Relaxed structures from a DFT study of interstitial B in SiC (F-43m)

They can include metastable forms and reference structures, such as a clean host or a free molecule. Learned potentials proposed many of the starting structures, and made any amorphous part.

A periodic cell (BC36Si36, charge +3), relaxed in HSE06:
73
Lattice="0 -4.3567 8.7134 8.7134 0 4.3567 -4.3567 8.7134 0" pbc="T T T"
C 1.069 1.075 1.097
C -1.102 3.248 1.106
Si 2.191 -0.002 2.17
Si 0.001 2.181 2.172
Si 2.154 4.35 2.186
Si -2.177 4.371 2.177
Si -0.003 6.535 2.179
C 1.107 -1.098 3.261
C 3.263 1.087 3.265
C 1.066 3.247 3.285
C -1.087 5.446 3.272
C 3.277 5.428 3.254
C 1.09 7.618 3.266
C -1.176 1.003 3.35
Si 4.351 -0.004 4.34
Si 2.18 6.531 4.34
Si 0.123 -0.002 4.357
Si 2.19 2.181 4.357
Si 6.532 2.176 4.355
Si -2.178 2.305 4.358
Si 0.004 4.374 4.362
Si 4.35 4.356 4.372
Si -2.16 6.53 4.36
C 5.432 1.095 5.431
C 3.265 3.264 5.447
C 5.444 5.446 5.445
C -3.282 5.466 5.439
C 3.279 7.615 5.424
C 3.282 -1.081 5.462
C 1.097 1.099 5.455
C -1.085 3.289 5.461
C 1.105 5.461 5.459
Si 6.533 -0.003 6.407
Si 0 -2.181 6.538
Si 2.175 -0.001 6.537
Si 0 2.182 6.547
Si 4.349 2.183 6.531
Si 2.176 4.342 6.532
Si -2.181 4.382 6.543
Si -0.005 6.53 6.528
Si 4.366 6.531 6.53
C 1.065 -1.083 7.612
C -1.086 1.093 7.646
C 3.25 1.097 7.617
C -3.259 3.253 7.602
C 1.083 3.267 7.624
C 5.437 3.28 7.616
C 3.275 5.434 7.614
C -1.082 5.466 7.638
C 5.525 -1.009 7.706
Si 6.533 -2.302 8.714
Si 2.152 -2.182 8.712
Si 0.002 -0.004 8.735
Si 4.226 -0.004 8.715
B 6.53 0.008 8.714
Si -2.181 2.185 8.728
Si 2.158 2.179 8.717
Si -0.01 4.342 8.714
Si 4.356 4.357 8.716
C 7.541 -1.009 9.724
C 5.526 1.002 9.719
C 5.438 -3.288 9.809
C 3.241 -1.104 9.811
C 1.085 1.084 9.808
C 3.28 3.248 9.793
C -1.092 3.265 9.801
Si 4.348 -2.191 10.895
Si 4.346 2.179 10.895
Si 2.179 4.335 10.897
Si 6.533 -0.002 11.019
C 7.613 -3.256 11.96
C 5.43 -1.1 11.992
Si 4.358 4.356 13.045

A periodic cell (BC36Si36, charge +3), relaxed in DD-RSH-CAM:
73
Lattice="0 -4.3567 8.7134 8.7134 0 4.3567 -4.3567 8.7134 0" pbc="T T T"
C 1.07 1.075 1.097
C -1.103 3.249 1.106
Si 2.192 -0.002 2.171
Si 0.002 2.182 2.172
Si -2.177 4.372 2.177
Si 2.154 4.35 2.185
Si -0.003 6.535 2.179
C 1.108 -1.098 3.261
C -1.175 1.003 3.35
C 3.263 1.088 3.265
C 1.067 3.247 3.285
C -1.087 5.446 3.272
C 3.277 5.428 3.255
C 1.089 7.618 3.266
Si 4.351 -0.004 4.34
Si 2.18 6.531 4.34
Si 0.123 -0.002 4.357
Si 2.19 2.18 4.358
Si 6.532 2.176 4.356
Si -2.179 2.304 4.358
Si 0.003 4.374 4.362
Si 4.35 4.356 4.373
Si -2.16 6.53 4.36
C 5.432 1.095 5.431
C 3.266 3.264 5.448
C 5.444 5.446 5.446
C -3.282 5.465 5.438
C 3.279 7.615 5.424
C 3.282 -1.08 5.462
C 1.098 1.099 5.455
C -1.085 3.289 5.461
C 1.105 5.46 5.459
Si 6.533 -0.003 6.407
Si 0.001 -2.182 6.539
Si 2.175 -0.001 6.536
Si -0.001 2.181 6.546
Si 4.35 2.182 6.532
Si 2.176 4.341 6.532
Si -2.182 4.381 6.543
Si -0.006 6.529 6.527
Si 4.365 6.531 6.53
C 1.065 -1.082 7.612
C -1.086 1.093 7.646
C 3.25 1.098 7.617
C -3.259 3.253 7.603
C 1.083 3.266 7.624
C 5.436 3.28 7.615
C 3.274 5.433 7.614
C -1.082 5.466 7.639
C 5.524 -1.009 7.706
Si 6.533 -2.302 8.714
Si 2.153 -2.182 8.712
Si 0.002 -0.004 8.735
Si 4.226 -0.004 8.715
B 6.53 0.009 8.714
Si -2.181 2.184 8.728
Si 2.158 2.179 8.716
Si -0.01 4.341 8.714
Si 4.355 4.357 8.716
C 7.542 -1.01 9.725
C 5.525 1.003 9.72
C 5.438 -3.289 9.809
C 3.241 -1.104 9.811
C 1.084 1.084 9.808
C 3.279 3.248 9.792
C -1.092 3.265 9.801
Si 4.349 -2.19 10.894
Si 4.345 2.18 10.896
Si 2.179 4.336 10.897
Si 6.533 -0.002 11.019
C 7.612 -3.256 11.96
C 5.429 -1.1 11.993
Si 4.358 4.357 13.045
